Relaxed structures: Y2Si2O7

In Y2Si2O7, one Y atom in 6 was replaced by Sn, Ta or W. All runs used one cell of 33 atoms, in which the atoms and the lattice relaxed.

Sn substituting for Y in Y2Si2O7 (C2/m), 1 in 6, spin-polarized, relaxed in HSE06:
{"group": "C2", "cell": {"a": 12.759, "b": 8.984, "c": 7.497, "beta": 95.49}, "sites": [["O", "2a", 0, 0.1734, 0], ["O", "4c", 0.0034, 0.5143, 0.2604], ["O", "4c", 0.0044, 0.8133, 0.2709], ["O", "4c", 0.0535, 0.1696, 0.6733], ["O", "4c", 0.1125, 0.6683, 0.9917], ["O", "4c", 0.1603, 0.3131, 0.3952], ["O", "4c", 0.1618, 0.0158, 0.3998], ["O", "4c", 0.168, 0.6666, 0.6678], ["O", "4c", 0.1689, 0.0197, 0.9337], ["O", "4c", 0.1722, 0.3178, 0.9351], ["O", "4c", 0.2226, 0.6672, 0.3418], ["Si", "4c", 0.0657, 0.665, 0.7829], ["Si", "4c", 0.1016, 0.1706, 0.8834], ["Si", "4c", 0.2309, 0.1653, 0.4497], ["Sn", "2b", 0, 0.3533, 0.5], ["Y", "2b", 0, 0.9706, 0.5], ["Y", "4c", 0.1661, 0.4743, 0.1673], ["Y", "4c", 0.1665, 0.8605, 0.166]]}

Sn substituting for Y in Y2Si2O7 (C2/m), 1 in 6, spin-polarized, relaxed in PBEsol:
{"group": "C2", "cell": {"a": 12.751, "b": 8.954, "c": 7.502, "beta": 95.41}, "sites": [["O", "2a", 0, 0.1745, 0], ["O", "4c", 0.0041, 0.5128, 0.2598], ["O", "4c", 0.005, 0.8147, 0.2698], ["O", "4c", 0.0541, 0.1679, 0.6716], ["O", "4c", 0.1123, 0.668, 0.9939], ["O", "4c", 0.1606, 0.3153, 0.3958], ["O", "4c", 0.1612, 0.0146, 0.4005], ["O", "4c", 0.1678, 0.6665, 0.6676], ["O", "4c", 0.1696, 0.0183, 0.9341], ["O", "4c", 0.173, 0.3191, 0.9338], ["O", "4c", 0.2225, 0.667, 0.3394], ["Si", "4c", 0.0654, 0.6651, 0.7841], ["Si", "4c", 0.102, 0.1704, 0.8825], ["Si", "4c", 0.2307, 0.1653, 0.4512], ["Sn", "2b", 0, 0.3559, 0.5], ["Y", "2b", 0, 0.9701, 0.5], ["Y", "4c", 0.1664, 0.8613, 0.1665], ["Y", "4c", "1/6", 0.4733, 0.1667]]}

Sn substituting for Y in Y2Si2O7 (C2/m), 1 in 6, spin-polarized, relaxed in r2SCAN:
{"group": "C2", "cell": {"a": 12.751, "b": 8.966, "c": 7.524, "beta": 95.68}, "sites": [["O", "2a", 0, 0.1746, 0], ["O", "4c", 0.003, 0.5132, 0.2579], ["O", "4c", 0.0042, 0.8131, 0.2699], ["O", "4c", 0.0528, 0.1701, 0.6729], ["O", "4c", 0.1131, 0.6683, 0.9921], ["O", "4c", 0.1601, 0.3132, 0.3961], ["O", "4c", 0.1619, 0.0152, 0.4015], ["O", "4c", 0.1683, 0.6664, 0.6684], ["O", "4c", 0.1684, 0.0196, 0.9322], ["O", "4c", 0.1723, 0.3183, 0.9336], ["O", "4c", 0.2218, 0.6673, 0.3419], ["Si", "4c", 0.0663, 0.6646, 0.7839], ["Si", "4c", 0.1011, 0.1711, 0.8824], ["Si", "4c", 0.2313, 0.1652, 0.4504], ["Sn", "2b", 0, 0.3546, 0.5], ["Y", "2b", 0, 0.9695, 0.5], ["Y", "4c", 0.1663, 0.4732, 0.1673], ["Y", "4c", 0.1664, 0.8617, 0.166]]}

Sn substituting for Y in Y2Si2O7 (C2/m), 1 in 6, spin-polarized, relaxed in r2SCAN+rVV10:
{"group": "C2", "cell": {"a": 12.71, "b": 8.92, "c": 7.524, "beta": 95.76}, "sites": [["O", "2a", 0, 0.1747, 0], ["O", "4c", 0.0026, 0.5119, 0.2564], ["O", "4c", 0.0042, 0.8134, 0.269], ["O", "4c", 0.0523, 0.1705, 0.6721], ["O", "4c", 0.1135, 0.6683, 0.9929], ["O", "4c", 0.1598, 0.3138, 0.3973], ["O", "4c", 0.162, 0.0144, 0.4028], ["O", "4c", 0.1682, 0.0189, 0.9308], ["O", "4c", 0.1686, 0.6668, 0.6689], ["O", "4c", 0.1724, 0.319, 0.9325], ["O", "4c", 0.2213, 0.6674, 0.3413], ["Si", "4c", 0.0665, 0.6644, 0.7849], ["Si", "4c", 0.1008, 0.1713, 0.8814], ["Si", "4c", 0.2314, 0.1653, 0.4513], ["Sn", "2b", 0, 0.356, 0.5], ["Y", "2b", 0, 0.9686, 0.5], ["Y", "4c", 0.1663, 0.8628, 0.166], ["Y", "4c", 0.1664, 0.4722, 0.1673]]}

Sn substituting for Y in Y2Si2O7 (C2/m), 1 in 6, spin-polarized, relaxed in HSEsol:
{"group": "C2", "cell": {"a": 12.661, "b": 8.905, "c": 7.463, "beta": 95.48}, "sites": [["O", "2a", 0, 0.173, 0], ["O", "4c", 0.0032, 0.5129, 0.2594], ["O", "4c", 0.0048, 0.8138, 0.2698], ["O", "4c", 0.0532, 0.1698, 0.6719], ["O", "4c", 0.1126, 0.6681, 0.993], ["O", "4c", 0.1595, 0.3139, 0.3965], ["O", "4c", 0.1616, 0.015, 0.4009], ["O", "4c", 0.1683, 0.6675, 0.6681], ["O", "4c", 0.1691, 0.0188, 0.9323], ["O", "4c", 0.1724, 0.3185, 0.9342], ["O", "4c", 0.2224, 0.6674, 0.3405], ["Si", "4c", 0.0657, 0.6648, 0.784], ["Si", "4c", 0.1016, 0.1706, 0.8821], ["Si", "4c", 0.2307, 0.1655, 0.4509], ["Sn", "2b", 0, 0.3545, 0.5], ["Y", "2b", 0, 0.9697, 0.5], ["Y", "4c", 0.1662, 0.4733, 0.1674], ["Y", "4c", 0.1664, 0.8615, 0.1659]]}

Ta substituting for Y in Y2Si2O7 (C2/m), 1 in 6, spin-polarized, relaxed in HSE06:
{"group": "C2", "cell": {"a": 12.683, "b": 8.986, "c": 7.439, "beta": 95.54}, "sites": [["O", "2a", 0, 0.1617, 0], ["O", "4c", 0.0008, 0.5191, 0.2898], ["O", "4c", 0.0057, 0.8155, 0.2677], ["O", "4c", 0.0532, 0.1678, 0.6734], ["O", "4c", 0.1095, 0.6597, 0.9894], ["O", "4c", 0.1507, 0.3113, 0.4005], ["O", "4c", 0.1646, 0.0149, 0.3968], ["O", "4c", 0.1708, 0.3145, 0.9407], ["O", "4c", 0.1719, 0.0164, 0.9302], ["O", "4c", 0.1727, 0.6877, 0.6712], ["O", "4c", 0.223, 0.6671, 0.3409], ["Si", "4c", 0.0664, 0.6674, 0.7766], ["Si", "4c", 0.1022, 0.1663, 0.8831], ["Si", "4c", 0.2281, 0.1682, 0.4503], ["Ta", "2b", 0, 0.3521, 0.5], ["Y", "2b", 0, 0.9738, 0.5], ["Y", "4c", 0.1639, 0.4721, 0.1717], ["Y", "4c", 0.1664, 0.8583, 0.1618]]}

Ta substituting for Y in Y2Si2O7 (C2/m), 1 in 6, spin-polarized, relaxed in PBEsol:
{"group": "C2", "cell": {"a": 12.653, "b": 8.958, "c": 7.437, "beta": 95.58}, "sites": [["O", "2a", 0, 0.1602, 0], ["O", "4c", 0.0013, 0.5182, 0.2922], ["O", "4c", 0.0066, 0.817, 0.2667], ["O", "4c", 0.0532, 0.1689, 0.6715], ["O", "4c", 0.1091, 0.6587, 0.9911], ["O", "4c", 0.1486, 0.311, 0.4005], ["O", "4c", 0.1647, 0.0127, 0.3979], ["O", "4c", 0.1713, 0.3158, 0.9408], ["O", "4c", 0.1727, 0.0148, 0.9284], ["O", "4c", 0.1732, 0.6908, 0.6717], ["O", "4c", 0.2232, 0.6673, 0.3385], ["Si", "4c", 0.0661, 0.6676, 0.7769], ["Si", "4c", 0.1027, 0.1662, 0.8824], ["Si", "4c", 0.2277, 0.1678, 0.4515], ["Ta", "2b", 0, 0.3523, 0.5], ["Y", "2b", 0, 0.9735, 0.5], ["Y", "4c", 0.1639, 0.471, 0.1724], ["Y", "4c", 0.1664, 0.859, 0.1611]]}

Ta substituting for Y in Y2Si2O7 (C2/m), 1 in 6, spin-polarized, relaxed in r2SCAN:
{"group": "C2", "cell": {"a": 12.671, "b": 8.988, "c": 7.455, "beta": 95.84}, "sites": [["O", "2a", 0, 0.1598, 0], ["O", "4c", 0.0008, 0.5198, 0.2911], ["O", "4c", 0.0058, 0.8161, 0.2662], ["O", "4c", 0.0526, 0.168, 0.6731], ["O", "4c", 0.1097, 0.6591, 0.9893], ["O", "4c", 0.15, 0.3106, 0.4007], ["O", "4c", 0.1652, 0.0144, 0.3976], ["O", "4c", 0.1704, 0.3144, 0.9403], ["O", "4c", 0.172, 0.016, 0.9285], ["O", "4c", 0.1728, 0.6896, 0.6714], ["O", "4c", 0.2225, 0.6674, 0.3408], ["Si", "4c", 0.0667, 0.6678, 0.7766], ["Si", "4c", 0.1018, 0.1659, 0.8827], ["Si", "4c", 0.2284, 0.1682, 0.4505], ["Ta", "2b", 0, 0.3528, 0.5], ["Y", "2b", 0, 0.9727, 0.5], ["Y", "4c", 0.1639, 0.4712, 0.1724], ["Y", "4c", 0.1666, 0.8589, 0.1613]]}

Ta substituting for Y in Y2Si2O7 (C2/m), 1 in 6, spin-polarized, relaxed in r2SCAN+rVV10:
{"group": "C2", "cell": {"a": 12.625, "b": 8.962, "c": 7.448, "beta": 96.01}, "sites": [["O", "2a", 0, 0.158, 0], ["O", "4c", 0.001, 0.5202, 0.2913], ["O", "4c", 0.0059, 0.817, 0.2648], ["O", "4c", 0.0522, 0.1677, 0.6723], ["O", "4c", 0.11, 0.659, 0.9899], ["O", "4c", 0.1496, 0.3105, 0.401], ["O", "4c", 0.1657, 0.0135, 0.3985], ["O", "4c", 0.17, 0.3146, 0.9399], ["O", "4c", 0.1723, 0.0154, 0.9272], ["O", "4c", 0.1728, 0.6911, 0.6716], ["O", "4c", 0.2222, 0.6677, 0.3403], ["Si", "4c", 0.0667, 0.6682, 0.7772], ["Si", "4c", 0.1016, 0.1655, 0.882], ["Si", "4c", 0.2286, 0.1682, 0.4509], ["Ta", "2b", 0, 0.3533, 0.5], ["Y", "2b", 0, 0.9715, 0.5], ["Y", "4c", 0.1639, 0.4705, 0.1727], ["Y", "4c", 0.1667, 0.8597, 0.1609]]}

Ta substituting for Y in Y2Si2O7 (C2/m), 1 in 6, spin-polarized, relaxed in HSEsol:
{"group": "C2", "cell": {"a": 12.585, "b": 8.927, "c": 7.396, "beta": 95.61}, "sites": [["O", "2a", 0, 0.1607, 0], ["O", "4c", 0.0014, 0.5193, 0.2905], ["O", "4c", 0.006, 0.8165, 0.2665], ["O", "4c", 0.0531, 0.1679, 0.672], ["O", "4c", 0.1094, 0.6595, 0.9906], ["O", "4c", 0.15, 0.3112, 0.4005], ["O", "4c", 0.1646, 0.0139, 0.3977], ["O", "4c", 0.1708, 0.315, 0.9403], ["O", "4c", 0.1724, 0.0157, 0.9289], ["O", "4c", 0.1727, 0.6885, 0.6713], ["O", "4c", 0.223, 0.6673, 0.3396], ["Si", "4c", 0.0662, 0.6676, 0.7772], ["Si", "4c", 0.1023, 0.1661, 0.8822], ["Si", "4c", 0.2279, 0.1681, 0.4511], ["Ta", "2b", 0, 0.3526, 0.5], ["Y", "2b", 0, 0.9728, 0.5], ["Y", "4c", 0.1639, 0.4714, 0.1721], ["Y", "4c", 0.1665, 0.8589, 0.1615]]}

W substituting for Y in Y2Si2O7 (C2/m), 1 in 6, spin-polarized, relaxed in HSE06:
{"group": "C2", "cell": {"a": 12.697, "b": 8.906, "c": 7.463, "beta": 95.22}, "sites": [["O", "2a", 0, 0.1626, 0], ["O", "4c", 0.0045, 0.5118, 0.7156], ["O", "4c", 0.0057, 0.8119, 0.2695], ["O", "4c", 0.0507, 0.1704, 0.6746], ["O", "4c", 0.1098, 0.6605, 0.9906], ["O", "4c", 0.1535, 0.318, 0.4072], ["O", "4c", 0.1624, 0.0172, 0.3969], ["O", "4c", 0.1708, 0.0155, 0.9266], ["O", "4c", 0.1714, 0.3153, 0.9403], ["O", "4c", 0.1748, 0.6877, 0.6739], ["O", "4c", 0.2224, 0.6673, 0.3412], ["Si", "4c", 0.0683, 0.6646, 0.778], ["Si", "4c", 0.1018, 0.1673, 0.8823], ["Si", "4c", 0.2277, 0.17, 0.4517], ["W", "2b", 0, 0.3486, 0.5], ["Y", "2b", 0, 0.9714, 0.5], ["Y", "4c", 0.163, 0.4715, 0.1737], ["Y", "4c", 0.1661, 0.8597, 0.1615]]}

W substituting for Y in Y2Si2O7 (C2/m), 1 in 6, spin-polarized, relaxed in PBEsol:
{"group": "C2", "cell": {"a": 12.675, "b": 8.861, "c": 7.47, "beta": 95.1}, "sites": [["O", "2a", 0, 0.1617, 0], ["O", "4c", 0.0043, 0.5101, 0.7156], ["O", "4c", 0.0063, 0.8134, 0.2685], ["O", "4c", 0.0506, 0.1711, 0.6729], ["O", "4c", 0.1094, 0.6602, 0.9932], ["O", "4c", 0.1525, 0.3189, 0.4086], ["O", "4c", 0.1623, 0.015, 0.3985], ["O", "4c", 0.1716, 0.0137, 0.9248], ["O", "4c", 0.172, 0.3169, 0.9397], ["O", "4c", 0.1756, 0.6897, 0.6756], ["O", "4c", 0.222, 0.6674, 0.3392], ["Si", "4c", 0.0682, 0.6648, 0.7796], ["Si", "4c", 0.1023, 0.1673, 0.8811], ["Si", "4c", 0.2276, 0.1697, 0.4532], ["W", "2b", 0, 0.3492, 0.5], ["Y", "2b", 0, 0.971, 0.5], ["Y", "4c", 0.1628, 0.4701, 0.1744], ["Y", "4c", 0.1659, 0.8608, 0.1612]]}

W substituting for Y in Y2Si2O7 (C2/m), 1 in 6, spin-polarized, relaxed in r2SCAN:
{"group": "C2", "cell": {"a": 12.686, "b": 8.896, "c": 7.49, "beta": 95.48}, "sites": [["O", "2a", 0, 0.1621, 0], ["O", "4c", 0.0043, 0.5117, 0.7164], ["O", "4c", 0.0057, 0.8123, 0.2682], ["O", "4c", 0.0499, 0.1706, 0.6745], ["O", "4c", 0.1102, 0.6604, 0.9909], ["O", "4c", 0.1533, 0.3176, 0.4074], ["O", "4c", 0.1629, 0.0165, 0.3983], ["O", "4c", 0.1707, 0.0152, 0.9249], ["O", "4c", 0.1712, 0.3156, 0.9392], ["O", "4c", 0.1749, 0.6883, 0.6745], ["O", "4c", 0.2217, 0.6676, 0.3414], ["Si", "4c", 0.0686, 0.6648, 0.7788], ["Si", "4c", 0.1013, 0.1672, 0.8816], ["Si", "4c", 0.2282, 0.1699, 0.452], ["W", "2b", 0, 0.3498, 0.5], ["Y", "2b", 0, 0.9703, 0.5], ["Y", "4c", 0.1632, 0.4705, 0.1738], ["Y", "4c", 0.166, 0.8607, 0.1614]]}

W substituting for Y in Y2Si2O7 (C2/m), 1 in 6, spin-polarized, relaxed in r2SCAN+rVV10:
{"group": "C2", "cell": {"a": 12.642, "b": 8.857, "c": 7.489, "beta": 95.59}, "sites": [["O", "2a", 0, 0.1603, 0], ["O", "4c", 0.0043, 0.5114, 0.7172], ["O", "4c", 0.0058, 0.8131, 0.2671], ["O", "4c", 0.0493, 0.1706, 0.674], ["O", "4c", 0.1104, 0.6605, 0.9917], ["O", "4c", 0.1532, 0.3181, 0.4085], ["O", "4c", 0.1632, 0.0158, 0.3994], ["O", "4c", 0.1709, 0.0143, 0.9233], ["O", "4c", 0.1709, 0.3159, 0.9384], ["O", "4c", 0.1751, 0.6893, 0.6752], ["O", "4c", 0.2212, 0.6678, 0.3409], ["Si", "4c", 0.0687, 0.665, 0.7798], ["Si", "4c", 0.1012, 0.1668, 0.8807], ["Si", "4c", 0.2285, 0.17, 0.4527], ["W", "2b", 0, 0.3506, 0.5], ["Y", "2b", 0, 0.9693, 0.5], ["Y", "4c", 0.1631, 0.4696, 0.174], ["Y", "4c", 0.1661, 0.8617, 0.1613]]}

W substituting for Y in Y2Si2O7 (C2/m), 1 in 6, spin-polarized, relaxed in HSEsol:
{"group": "C2", "cell": {"a": 12.601, "b": 8.832, "c": 7.429, "beta": 95.2}, "sites": [["O", "2a", 0, 0.1606, 0], ["O", "4c", 0.0043, 0.5112, 0.716], ["O", "4c", 0.0061, 0.8127, 0.2684], ["O", "4c", 0.0503, 0.1706, 0.6735], ["O", "4c", 0.1097, 0.6605, 0.992], ["O", "4c", 0.1532, 0.3187, 0.4084], ["O", "4c", 0.1624, 0.0164, 0.3979], ["O", "4c", 0.1713, 0.3159, 0.9398], ["O", "4c", 0.1714, 0.0145, 0.9248], ["O", "4c", 0.175, 0.6885, 0.6744], ["O", "4c", 0.2222, 0.6676, 0.34], ["Si", "4c", 0.0682, 0.6648, 0.7792], ["Si", "4c", 0.1019, 0.1669, 0.8811], ["Si", "4c", 0.2278, 0.1701, 0.4527], ["W", "2b", 0, 0.3493, 0.5], ["Y", "2b", 0, 0.9705, 0.5], ["Y", "4c", 0.1629, 0.4707, 0.174], ["Y", "4c", 0.1661, 0.8607, 0.1613]]}
